BaHg2CTe (P3m1)

BaHg2CTe was built from BaCd2CTe (P3m1; itself made from BaCd2P2 by substitution) by replacing Cd by Hg.

We optimised the atoms and lattice with plane-wave PBE in VASP, keeping the symmetry. For comparison we relaxed it with the machine-learned potential PET-MAD-S 1.6 and LDA (GPAW).

Computing times, on virtual CPUs of a shared server
Method | k-points | One run
PBE (VASP) | 10×10×5 | not given
LDA (GPAW) | 10×10×5 | 3 min on 2 CPUs
MS2 (VASP) | 10×10×5 | not given
HSEsol (VASP) | 5×5×3 | not given
PET-MAD-S 1.6 | n/a | under 1 s on 1 CPU
One run is the wall time to compute the 5-atom cell from scratch, at fixed geometry with those k-points, plus any analysis of its bands, orbitals and charges, which differs between methods.

A machine-learned potential finds that this structure, once disturbed, distorts and gains at least 105 meV per atom. The density of states is a broadened average over interpolated bands, and can be 20% or more from the value at the Fermi level itself. The formation energy's elemental references include diamond-cubic C.

The crystal is trigonal (P3m1). Its primitive cell in extended XYZ format, in Å:
5
Lattice="4.4685 0 0 -2.2343 3.8699 0 0 0 7.9714" pbc="T T T"
C 2.234 1.29 2.244
Hg 0 0 2.584
Hg 2.234 1.29 4.504
Te 0 0 6.122
Ba 0 2.58 0.489

Property | PBE | PET-MAD-S 1.6 | LDA
Formation energy (eV/atom) | 0.204 | 0.125 | 0.192
Volume per atom (Å³) | 27.57 | 26.85 | 24.97
Density of states at E_F (states/eV per atom) | 0.06 | n/a | 0.04
Highest phonon at Γ (cm⁻¹) | n/a | 408 | n/a

It has no band gap in PBE.

At 0 K, PBE in the program GPAW finds a vibration that is very soft or unstable. In PBE it is unstable against its elements.